Relaxed structures: In2Sc3GaN6

In In2Sc3GaN6, every Ga atom was replaced by B or Al. Each began in the structure of In2Sc3GaN6, and the atoms and the lattice relaxed within its symmetry.

In2Sc3GaN6 (Pm), relaxed in r2SCAN (VASP):
{"group": "Pm", "cell": {"a": 5.566, "b": 3.204, "c": 7.791, "beta": 90.42}, "sites": [["Ga", "1b", 0.5081, 0.5, 0.99], ["In", "1a", 0.333, 0, 0.3297], ["In", "1b", 0.8297, 0.5, 0.3351], ["N", "1a", 0.0005, 0, 0.5099], ["N", "1a", 0.3397, 0, 0.838], ["N", "1a", 0.651, 0, 0.1492], ["N", "1b", 0.1614, 0.5, 0.1608], ["N", "1b", 0.5009, 0.5, 0.5086], ["N", "1b", 0.8357, 0.5, 0.8342], ["Sc", "1a", 0.0028, 0, 0.0027], ["Sc", "1a", 0.6681, 0, 0.6718], ["Sc", "1b", 0.1692, 0.5, 0.67]]}

In2Sc3GaN6 (Pm), relaxed in LAK (VASP):
{"group": "Pm", "cell": {"a": 5.601, "b": 3.222, "c": 7.858, "beta": 90.39}, "sites": [["Ga", "1b", 0.5073, 0.5, 0.9914], ["In", "1a", 0.3328, 0, 0.3303], ["In", "1b", 0.8301, 0.5, 0.3343], ["N", "1a", 0.0005, 0, 0.5101], ["N", "1a", 0.3397, 0, 0.838], ["N", "1a", 0.6516, 0, 0.149], ["N", "1b", 0.162, 0.5, 0.1604], ["N", "1b", 0.501, 0.5, 0.509], ["N", "1b", 0.8357, 0.5, 0.8343], ["Sc", "1a", 0.0025, 0, 0.0013], ["Sc", "1a", 0.6679, 0, 0.6719], ["Sc", "1b", 0.169, 0.5, 0.6701]]}

In2Sc3GaN6 (Pm), relaxed in WC (SIESTA):
{"group": "Pm", "cell": {"a": 5.559, "b": 3.203, "c": 7.776, "beta": 90.39}, "sites": [["Ga", "1b", 0.5033, 0.5, 0.9901], ["In", "1a", 0.3335, 0, 0.3304], ["In", "1b", 0.8301, 0.5, 0.3359], ["N", "1a", 0.001, 0, 0.512], ["N", "1a", 0.3374, 0, 0.8357], ["N", "1a", 0.6529, 0, 0.1487], ["N", "1b", 0.1632, 0.5, 0.1574], ["N", "1b", 0.5014, 0.5, 0.5122], ["N", "1b", 0.8386, 0.5, 0.8329], ["Sc", "1a", 0.0015, 0, 0.0017], ["Sc", "1a", 0.6682, 0, 0.6726], ["Sc", "1b", 0.169, 0.5, 0.6704]]}

In2Sc3BN6 (Pm), unstable to distortion according to a learned potential, relaxed in PBEsol (VASP):
{"group": "Pm", "cell": {"a": 5.687, "b": 3.113, "c": 7.819, "beta": 94.19}, "sites": [["B", "1b", 0.6698, 0.5, 0.9849], ["In", "1a", 0.3365, 0, 0.6819], ["In", "1b", 0.8339, 0.5, 0.641], ["N", "1a", 0.2896, 0, 0.1996], ["N", "1a", 0.6331, 0, 0.8937], ["N", "1a", 0.9762, 0, 0.4831], ["N", "1b", 0.1315, 0.5, 0.8271], ["N", "1b", 0.492, 0.5, 0.5013], ["N", "1b", 0.8083, 0.5, 0.1445], ["Sc", "1a", 0.0496, 0, 0.9984], ["Sc", "1a", 0.6275, 0, 0.304], ["Sc", "1b", 0.152, 0.5, 0.3405]]}

In2Sc3AlN6 (Pm), relaxed in PBEsol (VASP):
{"group": "Pm", "cell": {"a": 5.501, "b": 3.174, "c": 7.708, "beta": 90.11}, "sites": [["Al", "1b", 0.4999, 0.5, 0.9931], ["In", "1a", 0.3345, 0, 0.3308], ["In", "1b", 0.8308, 0.5, 0.3327], ["N", "1a", 0.0006, 0, 0.5094], ["N", "1a", 0.3418, 0, 0.8413], ["N", "1a", 0.6519, 0, 0.1456], ["N", "1b", 0.1773, 0.5, 0.1523], ["N", "1b", 0.5005, 0.5, 0.5104], ["N", "1b", 0.8279, 0.5, 0.8375], ["Sc", "1a", 0.6663, 0, 0.6729], ["Sc", "1a", 0.9995, 0, 0.0021], ["Sc", "1b", 0.169, 0.5, 0.6721]]}

In2Sc3AlN6 (Pm), relaxed in LAK (VASP):
{"group": "Pm", "cell": {"a": 5.555, "b": 3.204, "c": 7.814, "beta": 90.07}, "sites": [["Al", "1b", 0.5001, 0.5, 0.9945], ["In", "1a", 0.3354, 0, 0.3301], ["In", "1b", 0.8318, 0.5, 0.3328], ["N", "1a", 0.0008, 0, 0.5087], ["N", "1a", 0.3424, 0, 0.8424], ["N", "1a", 0.6523, 0, 0.1454], ["N", "1b", 0.1782, 0.5, 0.1526], ["N", "1b", 0.5003, 0.5, 0.5092], ["N", "1b", 0.8261, 0.5, 0.838], ["Sc", "1a", 0.6646, 0, 0.6738], ["Sc", "1a", 0.9996, 0, 0.0006], ["Sc", "1b", 0.1684, 0.5, 0.6719]]}

In2Sc3AlN6 (Pm), relaxed in WC (SIESTA):
{"group": "Pm", "cell": {"a": 5.519, "b": 3.185, "c": 7.738, "beta": 90.11}, "sites": [["Al", "1b", 0.4999, 0.5, 0.993], ["In", "1a", 0.3345, 0, 0.3308], ["In", "1b", 0.8309, 0.5, 0.3331], ["N", "1a", 0.0007, 0, 0.511], ["N", "1a", 0.3411, 0, 0.8404], ["N", "1a", 0.6523, 0, 0.1446], ["N", "1b", 0.1763, 0.5, 0.151], ["N", "1b", 0.5006, 0.5, 0.512], ["N", "1b", 0.8289, 0.5, 0.837], ["Sc", "1a", 0.6662, 0, 0.6734], ["Sc", "1a", 0.9995, 0, 0.0014], ["Sc", "1b", 0.169, 0.5, 0.6723]]}
